Relaxed structures: MgCd5S6

The amount of Sb in MgCd5S6 was varied, by putting it in place of one S atom (site 4 of 4) in cells of 48 and 12 atoms. In each cell the atoms and the lattice relaxed.

MgCd5S6 (R3), relaxed in SOGGA (VASP):
{"group": "R3", "cell": {"a": 7.095, "c": 19.959}, "sites": [["Cd", "3a", 0, 0, 0.0007], ["Cd", "3a", 0, 0, 0.3316], ["Cd", "9b", 0.0029, 0.6684, 0.5004], ["Mg", "3a", 0, 0, 0.6665], ["S", "3a", 0, 0, 0.127], ["S", "3a", 0, 0, 0.458], ["S", "3a", 0, 0, 0.7893], ["S", "9b", 0.0015, 0.6749, 0.6266]]}

MgCd5S6 (R3), relaxed in r2SCAN+rVV10 (our DFT code):
{"group": "R3", "cell": {"a": 7.135, "c": 20.082}, "sites": [["Cd", "3a", 0, 0, 0.669], ["Cd", "3a", 0, 0, 0.9989], ["Cd", "9b", 0.001, 0.6641, 0.8329], ["Mg", "3a", 0, 0, 0.3333], ["S", "3a", 0, 0, 0.2112], ["S", "3a", 0, 0, 0.5426], ["S", "3a", 0, 0, 0.8726], ["S", "9b", 0.0105, 0.6688, 0.0399]]}

Sb substituting for S (site 4 of 4) in MgCd5S6 (R3), 4.17% Sb, spin-polarized, relaxed in r2SCAN (our DFT code):
{"group": "R3", "cell": {"a": 14.362, "c": 20.379}, "sites": [["Cd", "3a", 0, 0, 0.6693], ["Cd", "3a", 0, 0, 0.9985], ["Cd", "9b", 0.0001, 0.668, 0.1651], ["Cd", "9b", 0.002, 0.5006, 0.0003], ["Cd", "9b", 0.0027, 0.1694, 0.5044], ["Cd", "9b", 0.1607, 0.4938, 0.8251], ["Cd", "9b", 0.1676, 0.4985, 0.4987], ["Cd", "9b", 0.1683, 0.8311, 0.9984], ["Mg", "3a", 0, 0, 0.3529], ["Mg", "9b", 0.0012, 0.502, 0.3321], ["S", "3a", 0, 0, 0.5437], ["S", "3a", 0, 0, 0.8725], ["S", "9b", 0, 0.4998, 0.8749], ["S", "9b", 0.0001, 0.1662, 0.3795], ["S", "9b", 0.0016, 0.5, 0.54], ["S", "9b", 0.0038, 0.6703, 0.7063], ["S", "9b", 0.0042, 0.172, 0.7064], ["S", "9b", 0.1645, 0.8296, 0.5446], ["S", "9b", 0.1646, 0.494, 0.7009], ["Sb", "3a", 0, 0, 0.2179]]}

Sb substituting for S (site 4 of 4) in MgCd5S6 (R3), 4.17% Sb, spin-polarized, relaxed in PBEsol (our DFT code):
{"group": "R3", "cell": {"a": 14.244, "c": 20.216}, "sites": [["Cd", "3a", 0, 0, 0.6684], ["Cd", "3a", 0, 0, 0.9987], ["Cd", "9b", 0.0004, 0.668, 0.165], ["Cd", "9b", 0.002, 0.5008, 0.0003], ["Cd", "9b", 0.0023, 0.1698, 0.5042], ["Cd", "9b", 0.1613, 0.4946, 0.8253], ["Cd", "9b", 0.1678, 0.0023, 0.8318], ["Cd", "9b", 0.168, 0.8311, 0.9978], ["Mg", "3a", 0, 0, 0.3545], ["Mg", "9b", 0.0012, 0.502, 0.3323], ["S", "3a", 0, 0, 0.5428], ["S", "3a", 0, 0, 0.8728], ["S", "9b", 0.0004, 0.5001, 0.8751], ["S", "9b", 0.0015, 0.5, 0.5395], ["S", "9b", 0.0028, 0.6692, 0.7065], ["S", "9b", 0.0031, 0.1707, 0.7065], ["S", "9b", 0.1646, 0.495, 0.7013], ["S", "9b", 0.1648, 0.8296, 0.544], ["S", "9b", 0.1657, 0.4988, 0.0462], ["Sb", "3a", 0, 0, 0.2191]]}

Sb substituting for S (site 4 of 4) in MgCd5S6 (R3), 4.17% Sb, spin-polarized, relaxed in SOGGA (VASP):
{"group": "R3", "cell": {"a": 14.213, "c": 20.161}, "sites": [["Cd", "3a", 0, 0, 0.6685], ["Cd", "3a", 0, 0, 0.9986], ["Cd", "9b", 0.0005, 0.6681, 0.165], ["Cd", "9b", 0.0021, 0.5009, 0.0002], ["Cd", "9b", 0.0024, 0.1701, 0.5046], ["Cd", "9b", 0.1621, 0.4954, 0.8251], ["Cd", "9b", 0.1677, 0.4988, 0.4984], ["Cd", "9b", 0.168, 0.8308, 0.9977], ["Mg", "3a", 0, 0, 0.3558], ["Mg", "9b", 0.0012, 0.5019, 0.3324], ["S", "3a", 0, 0, 0.5427], ["S", "3a", 0, 0, 0.8726], ["S", "9b", 0.0008, 0.5003, 0.875], ["S", "9b", 0.0011, 0.4997, 0.5394], ["S", "9b", 0.0029, 0.6693, 0.7064], ["S", "9b", 0.0031, 0.1708, 0.7063], ["S", "9b", 0.1645, 0.495, 0.701], ["S", "9b", 0.1647, 0.8293, 0.5441], ["S", "9b", 0.1655, 0.4987, 0.0464], ["Sb", "3a", 0, 0, 0.22]]}

Sb substituting for S (site 4 of 4) in MgCd5S6 (R3), 4.17% Sb, spin-polarized, relaxed in r2SCAN+rVV10 (our DFT code):
{"group": "R3", "cell": {"a": 14.293, "c": 20.302}, "sites": [["Cd", "3a", 0, 0, 0.6696], ["Cd", "3a", 0, 0, 0.9982], ["Cd", "9b", 0.0002, 0.6683, 0.1649], ["Cd", "9b", 0.0023, 0.5008, 0.0003], ["Cd", "9b", 0.0027, 0.1696, 0.5048], ["Cd", "9b", 0.1611, 0.4943, 0.8248], ["Cd", "9b", 0.1676, 0.4983, 0.4985], ["Cd", "9b", 0.1684, 0.8309, 0.9981], ["Mg", "3a", 0, 0, 0.3536], ["Mg", "9b", 0.0011, 0.502, 0.3321], ["S", "3a", 0, 0, 0.5439], ["S", "3a", 0, 0, 0.8722], ["S", "9b", 0, 0.1664, 0.3799], ["S", "9b", 0.0005, 0.4999, 0.875], ["S", "9b", 0.0014, 0.4996, 0.5398], ["S", "9b", 0.0038, 0.6702, 0.7063], ["S", "9b", 0.0042, 0.1721, 0.7063], ["S", "9b", 0.1643, 0.8292, 0.5446], ["S", "9b", 0.1646, 0.4941, 0.7007], ["Sb", "3a", 0, 0, 0.2185]]}

Sb substituting for S (site 4 of 4) in MgCd5S6 (R3), 4.17% Sb, spin-polarized, relaxed in HSE06 (our DFT code):
{"group": "R3", "cell": {"a": 14.387, "c": 20.39}, "sites": [["Cd", "3a", 0, 0, 0.669], ["Cd", "3a", 0, 0, 0.9989], ["Cd", "9b", 0.0001, 0.6676, 0.1652], ["Cd", "9b", 0.0017, 0.5005, 0.0003], ["Cd", "9b", 0.0026, 0.1692, 0.504], ["Cd", "9b", 0.1596, 0.4925, 0.8253], ["Cd", "9b", 0.1677, 0.4988, 0.4989], ["Cd", "9b", 0.1681, 0.8312, 0.9985], ["Mg", "3a", 0, 0, 0.3526], ["Mg", "9b", 0.0013, 0.502, 0.3321], ["S", "3a", 0, 0, 0.5433], ["S", "3a", 0, 0, 0.8728], ["S", "9b", 0.0002, 0.1663, 0.3791], ["S", "9b", 0.0018, 0.5003, 0.54], ["S", "9b", 0.0037, 0.6703, 0.7063], ["S", "9b", 0.0041, 0.1717, 0.7065], ["S", "9b", 0.1647, 0.494, 0.7012], ["S", "9b", 0.1648, 0.8301, 0.5444], ["S", "9b", 0.1667, 0.3336, 0.2081], ["Sb", "3a", 0, 0, 0.2177]]}

Sb substituting for S (site 4 of 4) in MgCd5S6 (R3), 16.7% Sb, spin-polarized, relaxed in r2SCAN (our DFT code):
12
Lattice="-7.2259 0 0 3.613 -6.2578 0 3.613 2.0859 7.0107" pbc="T T T"
Cd -3.613 -2.086 0.153
Sb 0 -4.172 2.444
S 0 0 2.563
S -3.613 -2.086 2.722
Cd 4.725 -4.223 3.621
Cd 1.206 -1.98 3.621
Cd -2.318 -0.055 3.621
S 4.777 -4.188 6.165
S 1.211 -2.043 6.165
S -2.375 -0.027 6.165
Mg 3.613 -2.086 6.701
Cd 0 -4.172 6.97

Sb substituting for S (site 4 of 4) in MgCd5S6 (R3), 16.7% Sb, spin-polarized, relaxed in PBEsol (our DFT code):
12
Lattice="-7.1994 0 0 3.5997 -6.2349 0 3.5997 2.0783 6.8758" pbc="T T T"
Cd -3.6 -2.078 0.149
Sb 0 -4.157 2.423
S 0 0 2.528
S -3.6 -2.078 2.694
Cd 4.707 -4.208 3.53
Cd 1.201 -1.973 3.53
Cd -2.309 -0.054 3.53
S 4.77 -4.185 6.058
S 1.19 -2.038 6.058
S -2.36 -0.011 6.058
Mg 3.6 -2.078 6.54
Cd 0 -4.157 6.835

Sb substituting for S (site 4 of 4) in MgCd5S6 (R3), 16.7% Sb, spin-polarized, relaxed in SOGGA (VASP):
12
Lattice="-7.1807 0 0 3.5904 -6.2187 0 3.5904 2.0729 6.8534" pbc="T T T"
Cd -3.59 -2.073 0.165
Sb 0 -4.146 2.399
S 0 0 2.515
S -3.59 -2.073 2.702
Cd 4.701 -4.203 3.52
Cd 1.19 -1.97 3.52
Cd -2.301 -0.046 3.52
S 4.757 -4.179 6.042
S 1.183 -2.03 6.042
S -2.35 -0.01 6.042
Mg 3.59 -2.073 6.495
Cd 0 -4.146 6.808

Sb substituting for S (site 4 of 4) in MgCd5S6 (R3), 16.7% Sb, spin-polarized, relaxed in r2SCAN+rVV10 (our DFT code):
12
Lattice="-7.1856 0 0 3.5928 -6.2229 0 3.5928 2.0743 6.9849" pbc="T T T"
Cd -3.593 -2.074 0.172
Sb 0 -4.149 2.421
S 0 0 2.545
S -3.593 -2.074 2.725
Cd 4.703 -4.206 3.611
Cd 1.192 -1.97 3.611
Cd -2.302 -0.047 3.611
S 4.75 -4.171 6.142
S 1.198 -2.028 6.142
S -2.355 -0.024 6.142
Mg 3.593 -2.074 6.661
Cd 0 -4.149 6.943
